Relaxed structures: In3As2Sb

In In3As2Sb, one In atom in 12 (site 3 of 6) was replaced by Si or Cd. All runs used one cell of 24 atoms, in which the atoms and the lattice relaxed.

Si substituting for In (site 3 of 6) in In3As2Sb (Pm), 1 in 12, relaxed in PBE:
24
Lattice="0 -8.9437 0 7.7355 -4.4719 -0.0196 -0.0278 4.4719 10.8606" pbc="T T T"
In 0.129 -4.472 0.177
In 0.102 0 0.154
As 3.802 -6.696 2.604
As 3.802 -2.247 2.604
As 0.025 0 2.812
As 0.052 -4.472 2.89
In 5.104 -8.944 3.403
In 5.121 -4.472 3.383
In 1.323 -6.745 3.685
In 1.323 -2.198 3.685
Sb 5.098 -4.472 6.22
Sb 4.989 -8.944 6.306
As 1.388 -6.867 6.423
As 1.388 -2.077 6.423
In 6.532 -6.679 7.19
In 6.532 -2.265 7.19
In 2.474 -4.472 7.295
Si 2.473 0 7.274
As 2.507 0 9.738
Sb 6.44 -6.7 10.011
As 2.514 -4.472 9.959
Sb 6.44 -2.244 10.011
In 3.717 -2.223 10.779
In 3.717 2.223 10.779

Cd substituting for In (site 3 of 6) in In3As2Sb (Pm), 1 in 12, relaxed in PBE:
24
Lattice="0 -8.8594 0 7.7896 -4.4297 0.015 0.0212 4.4297 11.0169" pbc="T T T"
In 3.768 -6.629 0.028
In 3.768 -2.23 0.028
In 0.133 -8.859 0.149
In 0.151 -4.43 0.155
As 3.856 -6.653 2.708
As 3.856 -2.207 2.708
As 0.023 -4.43 2.812
As 0.039 0 2.823
In 5.194 -8.859 3.544
In 5.187 -4.43 3.516
In 1.321 -6.63 3.722
In 1.321 -2.229 3.722
Sb 5.098 -8.859 6.379
As 1.375 -6.66 6.409
Sb 5.178 -4.43 6.376
As 1.375 -2.199 6.409
In 6.669 -6.689 7.286
In 6.669 -2.171 7.286
In 2.482 -4.43 7.377
Cd 2.469 0 7.451
Sb 6.504 -6.64 10.126
As 2.597 -4.43 10.09
Sb 6.504 -2.22 10.126
As 2.593 0 10.106
